Computed properties of Ta4V6PbSi (P-3m1)

Ta4V6PbSi was modelled from Ta4V6GeSi (P-3m1; itself made from Ta2V3Ge by substitution) by replacing Ge by Pb.

We optimised the atoms and lattice with plane-wave r2SCAN in VASP, keeping the symmetry. For comparison we relaxed it with PBEsol (VASP) and the machine-learned potential PET-OMat-S.

Computing times, on virtual CPUs of a shared Intel Xeon server
Method | k-points | One run
r2SCAN (VASP) | 8×8×4 | not given
r2SCAN (GPAW) | 8×8×4 | 27 min on 8 CPUs
PBEsol (VASP) | 8×8×4 | not given
MS2 (VASP) | 8×8×4 | not given
PET-OMat-S | n/a | under 1 s on 1 CPU
One run is the wall time to compute the 12-atom cell from scratch, at fixed geometry with those k-points, plus any analysis of its bands, orbitals and charges, which differs between methods.

The density of states is a broadened average over interpolated bands, and can be 20% or more from the value at the Fermi level itself.

{"space_group": "P-3m1 (No. 164)", "abc_angstrom": [5.02, 5.02, 8.541], "angles": [90, 90, 120], "sites": [["Si", "1a", 0, 0, 0], ["V", "6i", 0.3499, 0.175, 0.2382], ["Pb", "1b", 0, 0, 0.5], ["Ta", "2d", 0.3333, 0.6667, 0.0611], ["Ta", "2d", 0.3333, 0.6667, 0.4323]]}

Property | Method and value
Formation energy (eV/atom) | r2SCAN gives −0.112, PBEsol gives −0.104, PET-OMat-S gives −0.081
Volume per atom (Å³) | r2SCAN gives 15.53, PBEsol gives 15.18, PET-OMat-S gives 15.68
Bulk modulus (GPa) | PET-OMat-S gives 178
Density of states within 0.4 eV of E_F (states/eV per atom) | r2SCAN gives 1.02, PBEsol gives 1.03

It has no band gap in r2SCAN, and the states at the Fermi level are mainly V d and Ta d.

At 0 K, PET-OMat-S finds no imaginary vibration in a supercell of 48 atoms.